Crystal record: As4SeS (P3m1)

As4SeS was built from Bi4SeS (P3m1; itself made from Bi2Se by substitution) by replacing Bi by As.

VASP relaxed the cell in rev-vdW-DF2, with PBE PAW potentials (S, As, Se), a 450 eV cutoff, Gaussian smearing of 0.1 eV.

Computing times, on virtual CPUs of a shared server
Method | k-points | One run
rev-vdW-DF2 (VASP) | 10×10×2 | 2.8 min on 4 CPUs
r2SCAN+rVV10 (VASP) | 10×10×2 | 29 min on 2 CPUs
One run is the wall time to compute the 12-atom cell from scratch, at fixed geometry with those k-points, plus any analysis of its bands, orbitals and charges, which differs between methods.

The density of states is a broadened average over interpolated bands, and can be 20% or more from the value at the Fermi level itself. The formation energy's elemental references include the S8 molecule.

Formation energy (eV/atom): rev-vdW-DF2 gives −0.055
Volume per atom (Å³): rev-vdW-DF2 gives 21.45
Density of states within 0.4 eV of E_F (states/eV per atom): rev-vdW-DF2 gives 0.39

It has no band gap in rev-vdW-DF2, and the states at the Fermi level are mainly As p, Se p and S p.

The crystal is trigonal (P3m1). Its primitive cell in POSCAR format:
As4SeS
1.0
3.7038 0 0
-1.8519 3.2076 0
0 0 21.6702
S Se As
2 2 8
Direct
0.3333 0.6667 0.7768
0 0 0.6417
0.6667 0.3333 0.2191
0 0 0.3683
0.3333 0.6667 0.5416
0.6667 0.3333 0.479
0.3333 0.6667 0.294
0.6667 0.3333 0.7089
0.3333 0.6667 0.0479
0.6667 0.3333 0.9374
0 0 0.1109
0 0 0.8746